Orthorhombic Mg3HfTi2Ni6 from first principles

This crystal was derived from MgHfPd2 (P4/mmm) by replacing 66.7% of the Hf by Ti in an ordered pattern, then replacing Pd by Ni.

Structure relaxed by r2SCAN in our DFT code. Also run on that structure: the hybrid HSE06 (our DFT code). Relaxed separately: the machine-learned potential MACE-MPA-0.

Computing times, on virtual CPUs of a shared AMD EPYC server
Method | k-points | One run
r2SCAN (our DFT code) | 7×5×7 | 95 s on 1 CPU
r2SCAN (VASP) | 7×5×7 | not given
HSE06 (our DFT code) | 7×5×7 | 80 s on 8 CPUs
MACE-MPA-0 | n/a | under 1 s on 1 CPU
PBEsol+DMFT (w2dynamics) | 8×6×8 | not given
One run is the wall time to compute the 12-atom cell from scratch, at fixed geometry with those k-points, plus any analysis of its bands, orbitals and charges, which differs between methods. DMFT's k-points and times are for primitive cells, which can have fewer atoms, and one run covers its bands and all the iterations of its loop.

The properties listed below are for a state with no moment on Ni. HSE06 tends to make a metal's bands too wide and its moments too large, so a GGA is often nearer to measurement. The density of states is a broadened average over interpolated bands, and can be 20% or more from the value at the Fermi level itself.

The crystal is orthorhombic (Cmmm). Its primitive cell in POSCAR format:
Mg3HfTi2Ni6
1.0
-3.0318 -3.0318 0
0 0 -6.2183
6.0717 -3.0399 0
Mg Ni Ti Hf
3 6 2 1
Direct
0.0006 0 0.0013
0.3327 0 0.6654
0.6667 0 0.3333
0.4941 0.721 0.9882
0.8392 0.721 0.6784
0.1667 0.7285 0.3333
0.4941 0.279 0.9882
0.8392 0.279 0.6784
0.1667 0.2715 0.3333
0.9989 0.5 0.9978
0.3344 0.5 0.6688
0.6667 0.5 0.3333

Property | Method and value
Formation energy (eV/atom) | r2SCAN gives −0.302, MACE-MPA-0 gives −0.345
Volume per atom (Å³) | r2SCAN gives 14.31, MACE-MPA-0 gives 14.90
Bulk modulus (GPa) | MACE-MPA-0 gives 89
Density of states within 0.4 eV of E_F (states/eV per atom) | r2SCAN gives 0.67, HSE06 gives 0.51

It has no band gap in r2SCAN. It has none in HSE06 either. Dynamical mean-field theory (PBEsol+DMFT in w2dynamics; U = 8.5 eV and J = 0.93 eV on Ni d; U = 3.7 eV and J = 0.57 eV on Ti d) describes the paramagnet at 600 K. Such results depend on U and J. The paramagnet is a Fermi liquid. It has a mass enhancement of 1.2 and no large unscreened d moment.

At 0 K, MACE-MPA-0 finds no imaginary vibration in a supercell of 24 atoms.